Relaxed structures: Ni5Ge

In Ni5Ge, the spins of the Ni atoms were started parallel, alternating in sign from one plane of Ni to the next, or absent. The atoms, the lattice and the sizes of the moments relaxed in each state.

Ni5Ge (Cmme), spins ferromagnetic, relaxed in r2SCAN (VASP):
{"group": "Cmme", "cell": {"a": 4.993, "b": 6.924, "c": 7.55}, "sites": [["Ge", "4g", 0, 0.25, 0.1674], ["Ni", "4a", 0.25, 0, 0], ["Ni", "4g", 0, 0.25, 0.5008], ["Ni", "4g", 0, 0.25, 0.828], ["Ni", "8l", 0.25, 0, 0.3365]]}

Ni5Ge (Cmme), spins ferromagnetic, relaxed in PBEsol (VASP):
{"group": "Cmme", "cell": {"a": 4.994, "b": 6.839, "c": 7.551}, "sites": [["Ge", "4g", 0, 0.25, 0.1695], ["Ni", "4a", 0.25, 0, 0], ["Ni", "4g", 0, 0.25, 0.501], ["Ni", "4g", 0, 0.25, 0.8284], ["Ni", "8l", 0.25, 0, 0.3359]]}

Ni5Ge (Cmme), spins alternating (110) planes, relaxed in r2SCAN (VASP):
{"group": "Cmme", "cell": {"a": 5.014, "b": 6.844, "c": 7.59}, "sites": [["Ge", "4g", 0, 0.25, 0.1696], ["Ni", "4a", 0.25, 0, 0], ["Ni", "4g", 0, 0.25, 0.5014], ["Ni", "4g", 0, 0.25, 0.8277], ["Ni", "8l", 0.25, 0, 0.3356]]}

Ni5Ge (Cmme), spins alternating (110) planes, relaxed in PBEsol (VASP):
{"group": "Cmme", "cell": {"a": 4.997, "b": 6.83, "c": 7.557}, "sites": [["Ge", "4g", 0, 0.25, 0.8302], ["Ni", "4a", 0.25, 0, 0], ["Ni", "4g", 0, 0.25, 0.1716], ["Ni", "4g", 0, 0.25, 0.499], ["Ni", "8l", 0.25, 0, 0.3358]]}

Ni5Ge (Cmme), no spin, relaxed in r2SCAN (VASP):
{"group": "Cmme", "cell": {"a": 5.018, "b": 6.814, "c": 7.6}, "sites": [["Ge", "4g", 0, 0.25, 0.17], ["Ni", "4a", 0.25, 0, 0], ["Ni", "4g", 0, 0.25, 0.5009], ["Ni", "4g", 0, 0.25, 0.8285], ["Ni", "8l", 0.25, 0, 0.3357]]}

Ni5Ge (Cmme), no spin, relaxed in PBEsol (VASP):
{"group": "Cmme", "cell": {"a": 4.996, "b": 6.83, "c": 7.557}, "sites": [["Ge", "4g", 0, 0.25, 0.1698], ["Ni", "4a", 0.25, 0, 0], ["Ni", "4g", 0, 0.25, 0.501], ["Ni", "4g", 0, 0.25, 0.8285], ["Ni", "8l", 0.25, 0, 0.3359]]}
